Crystal record: NbCr2Ta3C6 (P3)

NbCr2Ta3C6 was modelled from VTaC2 (P-6; itself made from TaN by substitution) by replacing 66.7% of the V by Cr in an ordered pattern, then replacing V by Nb.

Method
Structure relaxed by PBE in the program VASP. Relaxed separately: the machine-learned potential SevenNet-0.

Computing times, on virtual CPUs of a shared server
Method | k-points | One run
PBE (VASP) | 7×7×6 | 2.4 min on 4 CPUs
SevenNet-0 | n/a | under 1 s on 1 CPU
One run is the wall time to compute the 12-atom cell from scratch, at fixed geometry with those k-points, plus any analysis of its bands, orbitals and charges, which differs between methods.

The density of states is a broadened average over interpolated bands, and can be 20% or more from the value at the Fermi level itself. The properties listed below are for a state with no moment on Cr. The formation energy's elemental references include diamond-cubic C.

Properties
Formation energy (eV/atom): PBE gives 0.023, SevenNet-0 gives 0.026
Volume per atom (Å³): PBE gives 11.28, SevenNet-0 gives 11.35
Bulk modulus (GPa): SevenNet-0 gives 219
Density of states within 0.4 eV of E_F (states/eV per atom): PBE gives 0.47

It has no band gap in PBE, and the states at the Fermi level are mainly Cr d and Ta d.

Stability
At 0 K, SevenNet-0 finds it unstable, with imaginary vibration in a supercell of 48 atoms (down to 62i cm⁻¹). In PBE it is unstable against its elements.

Structure
The crystal is trigonal (P3). Its primitive cell in extended XYZ format, in Å:
12
Lattice="0 -4.4976 2.5967 0 4.4976 2.5967 -5.7953 0 0" pbc="T T T"
C -0.069 -1.621 0.987
C -0.069 -0.044 3.296
C -0.069 -2.832 3.507
C -2.84 -1.799 1.094
C -2.84 -0.048 3.088
C -2.84 -2.65 3.608
Cr -5.701 0 0
Cr -1.489 -1.499 2.597
Nb -4.392 -1.499 2.597
Ta -1.436 1.499 2.597
Ta -2.884 0 0
Ta -4.346 1.499 2.597